Relaxed structures: LuO2

In LuO2, one O atom in 16 (next to 1 O) was replaced by P, As or Se. All runs used one cell of 24 atoms, in which the atoms and the lattice relaxed.

LuO2 (C2/m), relaxed in HSEsol:
{"group": "C2/m", "cell": {"a": 6.723, "b": 3.556, "c": 5.988, "beta": 95.71}, "sites": [["Lu", "4i", 0.1794, 0, 0.2282], ["O", "4i", 0.0938, 0.5, 0.453], ["O", "4i", 0.1456, 0, 0.8535]]}

P substituting for O (next to 1 O) in LuO2 (C2/m), 1 in 16, spin-polarized, relaxed in HSE06:
24
Lattice="-0.6295 3.5979 6.2303 -0.6295 -3.5979 6.2303 6.851 3.5979 -0.0133" pbc="T T T"
O 2.321 1.763 0.896
Lu 0.929 0 1.316
Lu 4.543 1.787 1.375
O 3.74 3.598 2.843
O 0.349 1.765 2.855
P 2.588 0 3.288
O 5.849 1.846 3.377
Lu 5.163 3.598 4.802
Lu 1.663 1.859 4.931
O 0.49 0 5.357
O 3.889 1.861 5.36
O 3.889 5.335 5.36
O 5.029 0 7.082
O 1.691 1.835 7.126
O 5.227 3.598 7.073
Lu 3.914 1.811 7.605
Lu 0.487 0 7.687
O 3.457 3.598 8.949
O -0.281 1.833 9.086
O 5.219 1.752 9.607
O 1.772 0 9.65
Lu 4.421 3.598 11.023
Lu 1.034 1.739 11.161
O -0.28 0 11.558

P substituting for O (next to 1 O) in LuO2 (C2/m), 1 in 16, spin-polarized, relaxed in PBEsol:
24
Lattice="-0.6297 3.5672 6.1684 -0.6297 -3.5672 6.1684 6.8178 3.5672 -0.0167" pbc="T T T"
O 2.311 1.745 0.895
Lu 0.923 0 1.299
Lu 4.511 1.773 1.361
O 0.37 1.74 2.832
O 3.739 3.567 2.806
P 2.555 0 3.265
O 5.805 1.828 3.342
Lu 5.143 3.567 4.754
Lu 1.658 1.846 4.876
O 0.486 0 5.299
O 3.862 1.85 5.296
O 3.862 5.285 5.296
O 5.001 0 7.016
O 5.202 3.567 7.008
O 1.681 1.823 7.063
Lu 3.882 1.794 7.529
Lu 0.481 0 7.606
O 3.437 3.567 8.851
O -0.26 1.827 9.001
O 5.175 1.739 9.511
O 1.749 0 9.555
Lu 4.389 3.567 10.91
Lu 1.029 1.721 11.044
O -0.29 0 11.429

P substituting for O (next to 1 O) in LuO2 (C2/m), 1 in 16, spin-polarized, relaxed in r2SCAN:
24
Lattice="-0.6344 3.5828 6.2051 -0.6344 -3.5828 6.2051 6.8455 3.5828 -0.0192" pbc="T T T"
O 2.322 1.756 0.892
Lu 0.93 0 1.31
Lu 4.537 1.78 1.366
O 0.361 1.757 2.841
O 3.749 3.583 2.82
P 2.578 0 3.277
O 5.827 1.836 3.364
Lu 5.155 3.583 4.779
Lu 1.658 1.851 4.904
O 0.479 0 5.332
O 3.879 1.856 5.33
O 3.879 5.309 5.33
O 5.219 3.583 7.047
O 5.022 0 7.054
O 1.687 1.827 7.098
Lu 3.902 1.802 7.571
Lu 0.48 0 7.653
O 3.446 3.583 8.907
O -0.273 1.825 9.046
O 1.75 0 9.614
O 5.193 1.747 9.569
Lu 4.409 3.583 10.973
Lu 1.024 1.732 11.109
O -0.292 0 11.503

P substituting for O (next to 1 O) in LuO2 (C2/m), 1 in 16, spin-polarized, relaxed in HSEsol:
24
Lattice="-0.6257 3.5653 6.1586 -0.6257 -3.5653 6.1586 6.8011 3.5653 -0.0141" pbc="T T T"
O 2.304 1.742 0.893
Lu 0.918 0 1.303
Lu 4.506 1.771 1.36
O 0.347 1.751 2.823
O 3.713 3.565 2.806
P 2.569 0 3.256
O 5.807 1.827 3.34
Lu 5.128 3.565 4.744
Lu 1.652 1.846 4.871
O 0.49 0 5.291
O 3.857 1.848 5.293
O 3.857 5.283 5.293
O 4.99 0 7.002
O 5.19 3.565 6.993
O 1.678 1.823 7.052
Lu 3.88 1.794 7.519
Lu 0.483 0 7.6
O 3.434 3.565 8.841
O -0.279 1.814 8.981
O 1.762 0 9.541
O 5.181 1.738 9.498
Lu 4.386 3.565 10.892
Lu 1.026 1.719 11.029
O -0.282 0 11.419

As substituting for O (next to 1 O) in LuO2 (C2/m), 1 in 16, spin-polarized, relaxed in HSE06:
24
Lattice="-0.6362 3.6052 6.2771 -0.6362 -3.6052 6.2771 6.8667 3.6052 -0.0193" pbc="T T T"
O 2.315 1.759 0.899
Lu 0.894 0 1.29
Lu 4.56 1.783 1.384
O 0.35 1.752 2.878
O 3.732 3.605 2.868
As 2.546 0 3.303
O 5.867 1.88 3.401
Lu 5.179 3.605 4.837
Lu 1.657 1.882 4.996
O 0.507 0 5.399
O 3.888 1.873 5.407
O 3.888 5.337 5.407
O 5.017 0 7.12
O 5.265 3.605 7.101
O 1.679 1.847 7.176
Lu 0.492 0 7.749
Lu 3.923 1.823 7.661
O 3.558 3.605 8.983
O -0.286 1.853 9.155
O 1.757 0 9.729
O 5.231 1.725 9.678
Lu 4.4 3.605 11.085
Lu 1.02 1.723 11.273
O -0.309 0 11.641

As substituting for O (next to 1 O) in LuO2 (C2/m), 1 in 16, spin-polarized, relaxed in PBEsol:
24
Lattice="-0.6358 3.5733 6.2205 -0.6358 -3.5733 6.2205 6.831 3.5733 -0.0222" pbc="T T T"
O 2.304 1.741 0.897
Lu 0.888 0 1.27
Lu 4.523 1.769 1.373
O 3.731 3.573 2.835
O 0.375 1.723 2.861
As 2.51 0 3.279
O 5.822 1.864 3.368
Lu 5.157 3.573 4.795
Lu 1.652 1.87 4.945
O 0.502 0 5.347
O 3.86 1.86 5.349
O 3.86 5.286 5.349
O 5.239 3.573 7.042
O 4.986 0 7.06
O 1.668 1.832 7.117
Lu 3.887 1.804 7.593
Lu 0.486 0 7.673
O 3.543 3.573 8.897
O -0.261 1.851 9.082
O 1.734 0 9.64
O 5.186 1.709 9.588
Lu 4.366 3.573 10.983
Lu 1.016 1.704 11.165
O -0.32 0 11.518

As substituting for O (next to 1 O) in LuO2 (C2/m), 1 in 16, spin-polarized, relaxed in r2SCAN:
24
Lattice="-0.6414 3.5907 6.2523 -0.6414 -3.5907 6.2523 6.8589 3.5907 -0.0256" pbc="T T T"
O 2.315 1.753 0.894
Lu 0.895 0 1.284
Lu 4.55 1.777 1.375
O 3.74 3.591 2.845
O 0.363 1.745 2.865
As 2.535 0 3.295
O 5.843 1.87 3.387
Lu 5.169 3.591 4.815
Lu 1.65 1.875 4.969
O 0.495 0 5.375
O 3.876 1.869 5.378
O 3.876 5.312 5.378
O 5.008 0 7.093
O 1.674 1.838 7.146
O 5.255 3.591 7.075
Lu 3.908 1.814 7.628
Lu 0.485 0 7.714
O 3.547 3.591 8.941
O -0.278 1.846 9.118
O 5.202 1.72 9.64
O 1.734 0 9.692
Lu 4.386 3.591 11.036
Lu 1.009 1.716 11.221
O -0.323 0 11.585

As substituting for O (next to 1 O) in LuO2 (C2/m), 1 in 16, spin-polarized, relaxed in HSEsol:
24
Lattice="-0.6321 3.5714 6.2063 -0.6321 -3.5714 6.2063 6.8158 3.5714 -0.0197" pbc="T T T"
O 2.298 1.739 0.895
Lu 0.884 0 1.278
Lu 4.52 1.767 1.369
O 0.35 1.736 2.848
O 3.705 3.571 2.831
As 2.528 0 3.27
O 5.825 1.86 3.364
Lu 5.142 3.571 4.781
Lu 1.645 1.868 4.936
O 0.505 0 5.335
O 3.855 1.859 5.341
O 3.855 5.284 5.341
O 4.977 0 7.04
O 5.227 3.571 7.022
O 1.666 1.833 7.102
Lu 3.888 1.804 7.575
Lu 0.487 0 7.662
O 3.535 3.571 8.879
O -0.282 1.835 9.054
O 1.747 0 9.62
O 5.193 1.711 9.57
Lu 4.367 3.571 10.957
Lu 1.013 1.703 11.142
O -0.311 0 11.503

Se substituting for O (next to 1 O) in LuO2 (C2/m), 1 in 16, relaxed in HSE06:
24
Lattice="-0.6082 3.6339 6.2047 -0.6082 -3.6339 6.2047 6.8706 3.6339 0.0126" pbc="T T T"
O 2.311 1.76 0.903
Lu 0.906 0 1.322
Lu 4.555 1.802 1.393
O 0.339 1.796 2.835
O 3.751 3.634 2.837
Se 2.549 0 3.374
O 5.869 1.867 3.405
Lu 5.218 3.634 4.807
Lu 1.697 1.934 4.925
O 0.576 0 5.29
O 3.927 1.887 5.367
O 3.927 5.38 5.367
O 5.306 3.634 7.043
O 5.069 0 7.074
O 1.702 1.874 7.108
Lu 0.526 0 7.645
Lu 3.946 1.831 7.598
O 3.563 3.634 8.866
O -0.27 1.838 9.039
O 1.806 0 9.622
O 5.26 1.767 9.609
Lu 4.485 3.634 10.984
Lu 1.089 1.7 11.13
O -0.256 0 11.521

Se substituting for O (next to 1 O) in LuO2 (C2/m), 1 in 16, relaxed in PBEsol:
24
Lattice="-0.6076 3.6071 6.1437 -0.6076 -3.6071 6.1437 6.8344 3.6071 0.0096" pbc="T T T"
O 2.3 1.746 0.905
Lu 0.897 0 1.305
Lu 4.522 1.791 1.377
O 0.357 1.779 2.807
O 3.749 3.607 2.802
Se 2.516 0 3.347
O 5.826 1.852 3.373
Lu 5.194 3.607 4.757
Lu 1.689 1.926 4.878
O 0.571 0 5.232
O 3.898 1.877 5.302
O 3.898 5.337 5.302
O 5.036 0 7.008
O 1.693 1.861 7.049
O 5.278 3.607 6.978
Lu 3.915 1.816 7.521
Lu 0.521 0 7.568
O 3.552 3.607 8.771
O -0.251 1.829 8.951
O 1.783 0 9.53
O 5.218 1.755 9.516
Lu 4.451 3.607 10.87
Lu 1.082 1.682 11.021
O -0.267 0 11.394

Se substituting for O (next to 1 O) in LuO2 (C2/m), 1 in 16, relaxed in r2SCAN:
24
Lattice="-0.614 3.6216 6.1832 -0.614 -3.6216 6.1832 6.8609 3.6216 0.0052" pbc="T T T"
O 2.31 1.756 0.9
Lu 0.906 0 1.315
Lu 4.546 1.798 1.384
O 0.349 1.791 2.819
O 3.756 3.622 2.816
Se 2.539 0 3.362
O 5.845 1.861 3.394
Lu 5.205 3.622 4.786
Lu 1.687 1.928 4.903
O 0.562 0 5.27
O 3.912 1.883 5.34
O 3.912 5.36 5.34
O 5.056 0 7.049
O 5.293 3.622 7.019
O 1.696 1.866 7.084
Lu 0.519 0 7.617
Lu 3.932 1.824 7.567
O 3.557 3.622 8.826
O -0.265 1.831 9.003
O 1.781 0 9.592
O 5.231 1.761 9.577
Lu 4.466 3.622 10.938
Lu 1.073 1.694 11.087
O -0.272 0 11.472

Se substituting for O (next to 1 O) in LuO2 (C2/m), 1 in 16, relaxed in HSEsol:
24
Lattice="-0.6062 3.6019 6.1362 -0.6062 -3.6019 6.1362 6.8157 3.6019 0.0094" pbc="T T T"
O 2.293 1.742 0.899
Lu 0.896 0 1.309
Lu 4.514 1.787 1.377
O 0.337 1.782 2.803
O 3.722 3.602 2.801
Se 2.527 0 3.34
O 5.823 1.848 3.367
Lu 5.176 3.602 4.748
Lu 1.681 1.921 4.867
O 0.57 0 5.226
O 3.889 1.873 5.3
O 3.889 5.331 5.3
O 5.022 0 6.996
O 1.686 1.859 7.036
O 5.261 3.602 6.966
Lu 3.908 1.815 7.514
Lu 0.52 0 7.562
O 3.534 3.602 8.764
O -0.269 1.819 8.939
O 1.792 0 9.516
O 5.217 1.754 9.503
Lu 4.442 3.602 10.857
Lu 1.074 1.681 11.003
O -0.263 0 11.388
